WPt4S7Se3 (P3m1)

This crystal was derived from SnPt4S7Se3 (P3m1; itself made from PtS2 by substitution) by replacing Sn by W.

Method
Structure relaxed by r2SCAN+rVV10 in the program VASP. Relaxed separately: rev-vdW-DF2 (VASP).

Computing times, on virtual CPUs of a shared Intel Xeon server
Method | k-points | One run
r2SCAN+rVV10 (VASP) | 11×11×2 | 6.5 min on 16 CPUs
rev-vdW-DF2 (VASP) | 11×11×2 | 6.1 min on 12 CPUs
TPSS (VASP) | 11×11×2 | 24 min on 4 CPUs
TASK (VASP) | 11×11×2 | 12 min on 4 CPUs
HSE06 (VASP) | 6×6×1 | 16 min on 16 CPUs
One run is the wall time to compute the 15-atom cell from scratch, at fixed geometry with those k-points, plus any analysis of its bands, orbitals and charges, which differs between methods.

A machine-learned potential finds that this structure, once disturbed, distorts and gains at least 31 meV per atom. The formation energy's elemental references include the S8 molecule.

Structure
The crystal is trigonal (P3m1). Its primitive cell in POSCAR format:
WPt4S7Se3
1.0
3.5436 0 0
-1.7718 3.0688 0
0 0 27.1641
S Se W Pt
7 3 1 4
Direct
0.3333 0.6667 0.0525
0.6667 0.3333 0.3548
0.3333 0.6667 0.2566
0.6667 0.3333 0.5445
0.3333 0.6667 0.4455
0.3333 0.6667 0.6353
0.3333 0.6667 0.8491
0.6667 0.3333 0.1594
0.6667 0.3333 0.7409
0.6667 0.3333 0.9552
0 0 0.7992
0 0 0.0065
0 0 0.2106
0 0 0.4001
0 0 0.5898

W has 3 S at 2.45 and 3 Se at 2.59 Å.

Properties
Property | Method and value
Formation energy (eV/atom) | r2SCAN+rVV10 gives −0.463, rev-vdW-DF2 gives −0.422
Volume per atom (Å³) | r2SCAN+rVV10 gives 19.69, rev-vdW-DF2 gives 19.18

It has no band gap in r2SCAN+rVV10. The tight-binding model GFN1-xTB has no result, as it relaxes the crystal to another structure.